Relaxed structures: FeIr4Al3

One point defect at a time was put into FeIr4Al3: Al vacancy (site 2 of 3); Ir vacancy. The perfect cell has 32 atoms. Its lattice was held, and the atoms relaxed.

A neutral Al vacancy (site 2 of 3) in FeIr4Al3 (P4/mmm), 32-atom cell, spin-polarized, relaxed in r2SCAN:
{"group": "I4/mmm", "cell": {"a": 8.492, "c": 11.955}, "sites": [["Al", "2a", 0, 0, 0], ["Al", "4c", 0, 0.5, 0], ["Al", "4d", 0, 0.5, 0.25], ["Al", "4e", 0, 0, 0.2546], ["Al", "8f", 0.25, 0.25, 0.25], ["Fe", "8h", 0.2458, 0.2458, 0.5], ["Ir", "16n", 0, 0.2484, 0.1246], ["Ir", "16n", 0, 0.2501, 0.3751]]}

A neutral Al vacancy (site 2 of 3) in FeIr4Al3 (P4/mmm), 32-atom cell, spin-polarized, relaxed in PBEsol:
{"group": "I4/mmm", "cell": {"a": 8.448, "c": 11.942}, "sites": [["Al", "2a", 0, 0, 0], ["Al", "4c", 0, 0.5, 0], ["Al", "4d", 0, 0.5, 0.25], ["Al", "4e", 0, 0, 0.2544], ["Al", "8f", 0.25, 0.25, 0.25], ["Fe", "8h", 0.246, 0.246, 0.5], ["Ir", "16n", 0, 0.2485, 0.1244], ["Ir", "16n", 0, 0.2491, 0.376]]}

A neutral Al vacancy (site 2 of 3) in FeIr4Al3 (P4/mmm), 32-atom cell, spin-polarized, relaxed in r2SCAN+rVV10:
{"group": "I4/mmm", "cell": {"a": 8.471, "c": 11.924}, "sites": [["Al", "2a", 0, 0, 0], ["Al", "4c", 0, 0.5, 0], ["Al", "4d", 0, 0.5, 0.25], ["Al", "4e", 0, 0, 0.2546], ["Al", "8f", 0.25, 0.25, 0.25], ["Fe", "8h", 0.2459, 0.2459, 0.5], ["Ir", "16n", 0, 0.2484, 0.1246], ["Ir", "16n", 0, 0.2498, 0.3753]]}

A neutral Ir vacancy in FeIr4Al3 (P4/mmm), 32-atom cell, spin-polarized, relaxed in r2SCAN:
{"group": "Imm2", "cell": {"a": 8.492, "b": 8.492, "c": 11.955}, "sites": [["Al", "4c", 0.2401, 0, 0.4951], ["Al", "4c", 0.2489, 0.5, 0.5004], ["Al", "4d", 0, 0.2408, 0.4959], ["Al", "4d", 0, 0.2415, 0.2541], ["Al", "4d", 0, 0.2511, 0.0004], ["Al", "4d", 0, 0.2517, 0.7491], ["Fe", "4c", 0.2394, 0, 0.2557], ["Fe", "4c", 0.2497, 0.5, 0.25], ["Ir", "2a", 0, 0, 0.1243], ["Ir", "2a", 0, 0, 0.6265], ["Ir", "2a", 0, 0, 0.8754], ["Ir", "2b", 0, 0.5, 0.1244], ["Ir", "2b", 0, 0.5, 0.3749], ["Ir", "2b", 0, 0.5, 0.6249], ["Ir", "2b", 0, 0.5, 0.8753], ["Ir", "8e", 0.2491, 0.2491, 0.8748], ["Ir", "8e", 0.25, 0.2499, 0.1245]]}

A neutral Ir vacancy in FeIr4Al3 (P4/mmm), 32-atom cell, spin-polarized, relaxed in PBEsol:
{"group": "Imm2", "cell": {"a": 8.448, "b": 8.448, "c": 11.942}, "sites": [["Al", "4c", 0.239, 0.5, 0.494], ["Al", "4c", 0.2487, 0, 0.5006], ["Al", "4d", 0, 0.2482, 0.749], ["Al", "4d", 0, 0.2484, 0.0006], ["Al", "4d", 0, 0.2589, 0.4962], ["Al", "4d", 0, 0.2612, 0.255], ["Fe", "4c", 0.2391, 0.5, 0.256], ["Fe", "4c", 0.2493, 0, 0.2496], ["Ir", "2a", 0, 0, 0.1247], ["Ir", "2a", 0, 0, 0.3745], ["Ir", "2a", 0, 0, 0.6254], ["Ir", "2a", 0, 0, 0.8751], ["Ir", "2b", 0, 0.5, 0.124], ["Ir", "2b", 0, 0.5, 0.627], ["Ir", "2b", 0, 0.5, 0.8751], ["Ir", "8e", 0.2488, 0.2517, 0.8746], ["Ir", "8e", 0.2495, 0.2499, 0.1247]]}

A neutral Ir vacancy in FeIr4Al3 (P4/mmm), 32-atom cell, spin-polarized, relaxed in r2SCAN+rVV10:
{"group": "Imm2", "cell": {"a": 8.471, "b": 8.471, "c": 11.924}, "sites": [["Al", "4c", 0.2398, 0, 0.495], ["Al", "4c", 0.2489, 0.5, 0.5004], ["Al", "4d", 0, 0.2405, 0.4958], ["Al", "4d", 0, 0.2411, 0.2543], ["Al", "4d", 0, 0.2512, 0.0005], ["Al", "4d", 0, 0.2518, 0.7491], ["Fe", "4c", 0.2393, 0, 0.2558], ["Fe", "4c", 0.2497, 0.5, 0.25], ["Ir", "2a", 0, 0, 0.1242], ["Ir", "2a", 0, 0, 0.6266], ["Ir", "2a", 0, 0, 0.8754], ["Ir", "2b", 0, 0.5, 0.1245], ["Ir", "2b", 0, 0.5, 0.3749], ["Ir", "2b", 0, 0.5, 0.625], ["Ir", "2b", 0, 0.5, 0.8752], ["Ir", "8e", 0.249, 0.249, 0.8748], ["Ir", "8e", 0.2499, 0.2499, 0.1246]]}
